Relaxed structures: In5P3As2

In In5P3As2, every In atom was replaced by Al or Ga. Each began in the structure of In5P3As2, and the atoms and the lattice relaxed within its symmetry.

Al5P3As2 (I-4m2), relaxed in LDA (Quantum ESPRESSO):
{"group": "I-4m2", "cell": {"a": 3.899, "c": 27.545}, "sites": [["Al", "2a", 0, 0, 0], ["Al", "4e", 0, 0, 0.2013], ["Al", "4e", 0, 0, 0.4029], ["As", "4f", 0, 0.5, 0.1493], ["P", "2d", 0, 0.5, 0.75], ["P", "4f", 0, 0.5, 0.5486]]}

Ga5P3As2 (I-4m2), relaxed in LDA (Quantum ESPRESSO):
{"group": "I-4m2", "cell": {"a": 3.874, "c": 27.377}, "sites": [["As", "4f", 0, 0.5, 0.1492], ["Ga", "2a", 0, 0, 0], ["Ga", "4e", 0, 0, 0.2014], ["Ga", "4e", 0, 0, 0.403], ["P", "2d", 0, 0.5, 0.75], ["P", "4f", 0, 0.5, 0.5486]]}

Ga5P3As2 (I-4m2), held on the lattice of In5P3As2, relaxed in LDA (Quantum ESPRESSO):
{"group": "I-4m2", "cell": {"a": 4.172, "c": 29.413}, "sites": [["As", "4f", 0, 0.5, 0.1493], ["Ga", "2a", 0, 0, 0], ["Ga", "4e", 0, 0, 0.2013], ["Ga", "4e", 0, 0, 0.4027], ["P", "2d", 0, 0.5, 0.75], ["P", "4f", 0, 0.5, 0.5486]]}
